Relaxed structures: AlB5N6

Hydrostatic pressure was applied to AlB5N6. The atoms and the lattice relaxed at each pressure.

AlB5N6 (Amm2), at 2 GPa, relaxed in rev-vdW-DF2 (Quantum ESPRESSO):
{"group": "Amm2", "cell": {"a": 6.327, "b": 2.588, "c": 13.753}, "sites": [["Al", "2b", 0.5, 0, 0.007], ["B", "2a", 0, 0, 0.3288], ["B", "2a", 0, 0, 0.6629], ["B", "2a", 0, 0, 0.9945], ["B", "2b", 0.5, 0, 0.3301], ["B", "2b", 0.5, 0, 0.6797], ["N", "2a", 0, 0, 0.218], ["N", "2a", 0, 0, 0.551], ["N", "2a", 0, 0, 0.8845], ["N", "2b", 0.5, 0, 0.1321], ["N", "2b", 0.5, 0, 0.4302], ["N", "2b", 0.5, 0, 0.7813]]}

AlB5N6 (Amm2), at 4 GPa, relaxed in rev-vdW-DF2 (Quantum ESPRESSO):
{"group": "Amm2", "cell": {"a": 6.126, "b": 2.583, "c": 13.73}, "sites": [["Al", "2b", 0.5, 0, 0.007], ["B", "2a", 0, 0, 0.3289], ["B", "2a", 0, 0, 0.663], ["B", "2a", 0, 0, 0.9944], ["B", "2b", 0.5, 0, 0.33], ["B", "2b", 0.5, 0, 0.6796], ["N", "2a", 0, 0, 0.2181], ["N", "2a", 0, 0, 0.551], ["N", "2a", 0, 0, 0.8846], ["N", "2b", 0.5, 0, 0.1321], ["N", "2b", 0.5, 0, 0.4301], ["N", "2b", 0.5, 0, 0.7812]]}

AlB5N6 (Amm2), at 8 GPa, relaxed in rev-vdW-DF2 (Quantum ESPRESSO):
{"group": "Amm2", "cell": {"a": 5.853, "b": 2.573, "c": 13.688}, "sites": [["Al", "2b", 0.5, 0, 0.007], ["B", "2a", 0, 0, 0.329], ["B", "2a", 0, 0, 0.6632], ["B", "2a", 0, 0, 0.9943], ["B", "2b", 0.5, 0, 0.3299], ["B", "2b", 0.5, 0, 0.6795], ["N", "2a", 0, 0, 0.2183], ["N", "2a", 0, 0, 0.5511], ["N", "2a", 0, 0, 0.8847], ["N", "2b", 0.5, 0, 0.1321], ["N", "2b", 0.5, 0, 0.4299], ["N", "2b", 0.5, 0, 0.7811]]}
